Relaxed structures: Mn2RhSe4

One point defect at a time was put into Mn2RhSe4: Mn vacancy (6-fold site); Se vacancy (next to 4 Mn and 1 Rh); H interstitial. The perfect cell has 35 atoms. Its lattice was held, and the atoms relaxed.

Mn2RhSe4 (P1), spin-polarized, relaxed in r2SCAN:
35
Lattice="6.7148 5.5542 0.044 -3.6603 5.5542 -5.6946 -3.0545 7.4056 5.6505" pbc="T T T"
Se -2.846 7.406 -4.311
Rh 1.587 9.257 -3.225
Rh 1.587 12.96 -3.225
Se -0.612 5.554 -1.911
Se -0.612 9.257 -1.911
Se -0.612 12.96 -1.911
Mn -2.501 7.406 -1.725
Mn 4.213 9.257 -1.681
Mn -2.501 11.109 -1.725
Se 2.27 7.405 -1.579
Se -4.445 9.257 -1.623
Se 2.27 11.108 -1.579
Mn 0.081 3.703 -0.133
Mn 0.081 7.406 -0.133
Mn 0.081 11.109 -0.133
Mn 0.081 14.811 -0.133
Se -2.218 7.405 0.946
Se -2.218 11.108 0.946
Se -2.218 14.811 0.946
Se 4.497 5.554 0.99
Se 4.497 9.257 0.99
Se 0.814 5.555 1.384
Se 0.814 9.257 1.384
Se 0.814 12.96 1.384
Se 0.814 16.663 1.384
Rh -1.468 5.554 2.425
Rh -1.468 9.257 2.425
Rh -1.468 12.96 2.425
Se -3.667 9.257 3.739
Se 3.048 11.108 3.783
Mn 1.159 9.257 3.97
Mn 1.159 12.96 3.97
Se -0.785 7.405 4.072
Se -0.785 11.108 4.072
Mn -2.974 7.406 5.518

Mn2RhSe4 (P1), spin-polarized, relaxed in PBEsol:
35
Lattice="6.2611 5.3428 -0.034 -3.348 5.3428 -5.5029 -2.913 7.1237 5.5369" pbc="T T T"
Se -2.407 7.121 -4.129
Rh 1.516 8.906 -3.274
Rh 1.516 12.468 -3.274
Se -0.553 5.343 -1.795
Se -0.553 8.905 -1.795
Se -0.553 12.467 -1.795
Mn -2.317 7.124 -1.655
Mn 3.944 8.905 -1.689
Mn -2.317 10.686 -1.655
Se 2.169 7.125 -1.538
Se -4.092 8.906 -1.504
Se 2.169 10.686 -1.538
Mn 0.023 3.559 0.003
Mn 0.023 7.121 0.003
Mn 0.023 10.683 0.003
Mn -6.238 12.464 0.037
Mn 0.023 14.245 0.003
Se 4.013 5.344 0.779
Se -2.248 7.125 0.813
Se 4.013 8.906 0.779
Se -2.248 10.687 0.813
Se -2.248 14.249 0.813
Se 0.941 5.34 1.374
Se 0.941 8.902 1.374
Se 0.941 12.464 1.374
Se 0.941 16.026 1.374
Rh -1.397 5.344 2.263
Rh -1.397 8.906 2.263
Rh -1.397 12.468 2.263
Se -3.466 8.905 3.742
Se 2.795 10.686 3.708
Mn 1.031 8.905 3.848
Mn 1.031 12.467 3.848
Se -0.744 7.125 3.999
Se -0.744 10.686 3.999

A neutral Mn vacancy (6-fold site) in Mn2RhSe4 (P1), 35-atom cell, spin-polarized, relaxed in r2SCAN:
34
Lattice="6.7148 5.5542 0.044 -3.6603 5.5542 -5.6946 -3.0545 7.4056 5.6505" pbc="T T T"
Se -2.9 7.456 -4.303
Rh 1.574 9.275 -3.181
Rh 1.583 12.977 -3.209
Se -0.558 5.541 -1.858
Se -0.593 9.239 -1.873
Se -0.65 12.925 -1.942
Mn 4.183 9.363 -1.674
Mn -2.535 11.014 -1.73
Se 2.264 7.415 -1.551
Se -4.471 9.248 -1.64
Se 2.247 11.142 -1.608
Mn 0.082 3.68 -0.185
Mn 0.032 7.383 -0.191
Mn 0.117 11.078 -0.223
Mn 0.11 14.846 -0.161
Se -2.155 7.414 0.948
Se 4.508 5.558 1.004
Se 4.51 9.286 0.992
Se -2.125 11.083 0.953
Se -2.165 14.79 0.964
Se 0.791 9.207 1.338
Se 0.819 12.936 1.328
Se 0.76 5.547 1.351
Se 0.813 16.729 1.395
Rh -1.495 5.575 2.457
Rh -1.455 9.223 2.456
Rh -1.438 12.935 2.464
Se -3.677 9.267 3.726
Se 3.03 11.126 3.802
Mn 1.158 9.227 3.984
Mn 1.132 12.96 3.96
Se -0.79 7.394 4.114
Se -0.747 11.088 4.113
Mn -2.985 7.475 5.523

A neutral Mn vacancy (6-fold site) in Mn2RhSe4 (P1), 35-atom cell, spin-polarized, relaxed in PBEsol:
34
Lattice="6.2611 5.3428 -0.034 -3.348 5.3428 -5.5029 -2.913 7.1237 5.5369" pbc="T T T"
Se -2.421 7.156 -4.093
Rh 1.49 8.921 -3.209
Rh 1.568 12.48 -3.22
Se -0.541 5.315 -1.756
Se -0.584 8.891 -1.785
Se -0.557 12.455 -1.819
Mn 3.946 8.946 -1.677
Mn -2.326 10.644 -1.66
Se 2.168 10.686 -1.554
Se 2.15 7.126 -1.524
Se -4.123 8.944 -1.534
Mn -0.012 7.11 -0.055
Mn 0.066 10.648 -0.081
Mn 0.034 0.077 0.018
Mn 0.061 3.517 -0.046
Mn 0.049 14.278 -0.027
Se 4.025 5.363 0.816
Se -2.223 7.122 0.75
Se 4.057 8.915 0.801
Se -2.197 10.662 0.815
Se -2.219 14.238 0.836
Se 0.926 8.868 1.346
Se 0.922 12.451 1.348
Se 0.888 5.334 1.355
Se 0.919 16.075 1.385
Rh -1.437 5.4 2.292
Rh -1.407 8.849 2.261
Rh -1.394 12.436 2.302
Se -3.483 8.893 3.717
Se 2.781 10.721 3.715
Mn 1.043 8.901 3.846
Mn 1.013 12.459 3.866
Se -0.734 7.128 4.025
Se -0.736 10.654 3.998

A neutral Se vacancy (next to 4 Mn and 1 Rh) in Mn2RhSe4 (P1), 35-atom cell, spin-polarized, relaxed in r2SCAN:
34
Lattice="6.7148 5.5542 0.044 -3.6603 5.5542 -5.6946 -3.0545 7.4056 5.6505" pbc="T T T"
Se -2.718 7.266 -4.22
Rh 1.59 9.232 -3.233
Rh 1.645 12.944 -3.233
Se -0.629 9.207 -1.95
Mn -2.477 11.14 -1.856
Se -0.581 12.953 -1.941
Mn -2.604 7.55 -1.681
Se -4.462 9.311 -1.654
Se 2.155 7.321 -1.602
Mn 4.067 9.069 -1.624
Se 2.347 11.091 -1.581
Mn 0.126 3.484 -0.052
Mn 0.045 7.613 -0.063
Mn 0.114 11.182 -0.129
Mn 0.077 14.821 -0.09
Se -2.288 7.414 0.914
Se -2.207 11.15 0.916
Se 4.492 5.544 1.004
Se 4.526 9.244 0.956
Se -2.243 14.766 0.965
Se 0.681 5.552 1.208
Se 0.857 9.358 1.449
Se 0.976 13.019 1.417
Se 0.856 16.645 1.457
Rh -1.306 12.946 2.32
Rh -1.516 5.571 2.398
Rh -1.481 9.279 2.391
Se -3.678 9.334 3.747
Se 3.035 11.131 3.813
Se -0.801 7.417 4.024
Mn 1.158 9.257 4.004
Se -0.86 11.136 4.034
Mn 1.155 12.953 4.001
Mn -2.962 7.351 5.557

A neutral Se vacancy (next to 4 Mn and 1 Rh) in Mn2RhSe4 (P1), 35-atom cell, spin-polarized, relaxed in PBEsol:
34
Lattice="6.2611 5.3428 -0.034 -3.348 5.3428 -5.5029 -2.913 7.1237 5.5369" pbc="T T T"
Mn 2.889 10.657 -5.493
Se -2.329 7.009 -4.054
Rh 1.517 8.93 -3.298
Rh 1.548 12.437 -3.285
Se -0.549 8.913 -1.812
Se -0.539 12.449 -1.812
Mn 3.839 8.734 -1.668
Mn -2.336 10.708 -1.689
Se 2.031 7.045 -1.586
Mn -2.384 7.273 -1.638
Se -4.162 8.935 -1.504
Se 2.269 10.68 -1.546
Mn 0.068 3.366 0.028
Mn 0.056 7.299 -0.007
Mn 0.07 10.76 0.017
Mn 0.007 14.236 0.05
Se 3.955 5.354 0.77
Se -2.191 7.118 0.788
Se 4.063 8.904 0.769
Se -2.211 10.703 0.818
Se -2.253 14.21 0.852
Se 0.795 5.34 1.254
Se 0.997 8.976 1.411
Se 1.096 12.505 1.353
Se 0.963 16.038 1.406
Rh -1.221 12.453 2.175
Rh -1.46 5.352 2.315
Rh -1.365 8.897 2.259
Se -3.468 8.924 3.74
Se 2.753 10.704 3.747
Mn 1.012 12.467 3.842
Mn 1.011 8.897 3.871
Se -0.773 7.128 4.015
Se -0.836 10.734 3.969

A neutral H interstitial in Mn2RhSe4 (P1), 35-atom cell, spin-polarized, relaxed in r2SCAN:
36
Lattice="6.7148 5.5542 0.044 -3.6603 5.5542 -5.6946 -3.0545 7.4056 5.6505" pbc="T T T"
Se -2.81 7.333 -4.293
H -0.267 5.54 -3.325
Rh 1.575 9.256 -3.261
Rh 1.59 12.957 -3.254
Se -0.63 9.254 -1.953
Se -0.62 12.972 -1.962
Se -0.763 5.533 -1.824
Mn -2.493 11.123 -1.827
Mn -2.578 7.466 -1.711
Mn 4.129 9.161 -1.678
Se -4.461 9.277 -1.667
Se 2.216 7.369 -1.626
Se 2.242 11.102 -1.601
Mn 0.077 11.121 -0.182
Mn 0.072 14.827 -0.169
Mn 0.094 3.585 -0.106
Mn 0.062 7.515 -0.098
Se -2.275 7.415 0.923
Se -2.217 11.074 0.863
Se -2.245 14.843 0.876
Se 4.488 5.557 0.966
Se 4.471 9.25 0.959
Se 0.773 5.551 1.312
Se 0.854 9.322 1.386
Se 0.786 12.978 1.367
Se 0.815 16.648 1.372
Rh -1.5 12.953 2.338
Rh -1.492 5.564 2.393
Rh -1.458 9.261 2.386
Se -3.669 9.256 3.718
Se 3.042 11.132 3.759
Mn 1.149 9.281 3.938
Se -0.788 7.41 4.03
Se -0.808 11.129 4.021
Mn 1.157 12.963 3.956
Mn -2.977 7.382 5.503

A neutral H interstitial in Mn2RhSe4 (P1), 35-atom cell, spin-polarized, relaxed in PBEsol:
36
Lattice="6.2611 5.3428 -0.034 -3.348 5.3428 -5.5029 -2.913 7.1237 5.5369" pbc="T T T"
Se -2.441 7.109 -4.131
Rh 1.451 8.908 -3.319
Rh 1.458 12.46 -3.315
H 0.181 5.326 -3.005
Se -0.6 8.887 -1.813
Se -0.602 12.477 -1.846
Mn 3.8 8.845 -1.668
Mn -2.333 10.682 -1.692
Se -0.841 5.332 -1.6
Se 2.089 7.069 -1.636
Mn -2.423 7.168 -1.649
Se 2.071 10.684 -1.577
Se -4.13 8.915 -1.539
Mn -0.04 3.539 0.018
Mn 0.037 7.126 -0.032
Mn 0.027 10.772 -0.019
Mn 0.042 14.191 -0.004
Se 3.967 5.341 0.728
Se -2.26 10.683 0.746
Se -2.253 14.241 0.738
Se -2.201 7.141 0.791
Se 3.943 8.902 0.777
Se 0.902 8.925 1.331
Se 1.195 12.475 1.266
Se 0.923 5.331 1.357
Se 0.895 16.029 1.374
Rh -1.176 12.459 2.015
Rh -1.421 5.34 2.243
Rh -1.43 8.922 2.244
Se -3.503 8.933 3.728
Se 2.785 10.674 3.691
Mn 1.005 8.935 3.795
Mn 1.029 12.457 3.761
Se -0.79 10.726 3.921
Se -0.764 7.134 3.972
Mn 3.33 12.46 5.484
